Relaxed structures: MgHg2ZnS4

In MgHg2ZnS4, every Zn atom was replaced by Be or Pb. Each began in the structure of MgHg2ZnS4, and the atoms and the lattice relaxed within its symmetry.

MgHg2ZnS4 (P3m1), relaxed in PBEsol (VASP):
{"group": "P3m1", "cell": {"a": 4.025, "c": 26.386}, "sites": [["Hg", "1b", "1/3", "2/3", 0.3708], ["Hg", "1b", "1/3", "2/3", 0.8822], ["Hg", "1c", "2/3", "1/3", 0.5037], ["Hg", "1c", "2/3", "1/3", 0.7492], ["Mg", "1c", "2/3", "1/3", 0.0065], ["Mg", "1c", "2/3", "1/3", 0.2413], ["S", "1a", 0, 0, 0.2129], ["S", "1a", 0, 0, 0.7123], ["S", "1b", "1/3", "2/3", 0.4663], ["S", "1b", "1/3", "2/3", 0.978], ["S", "1c", "2/3", "1/3", 0.0994], ["S", "1c", "2/3", "1/3", 0.3338], ["S", "1c", "2/3", "1/3", 0.5997], ["S", "1c", "2/3", "1/3", 0.8446], ["Zn", "1a", 0, 0, 0.1251], ["Zn", "1a", 0, 0, 0.6241]]}
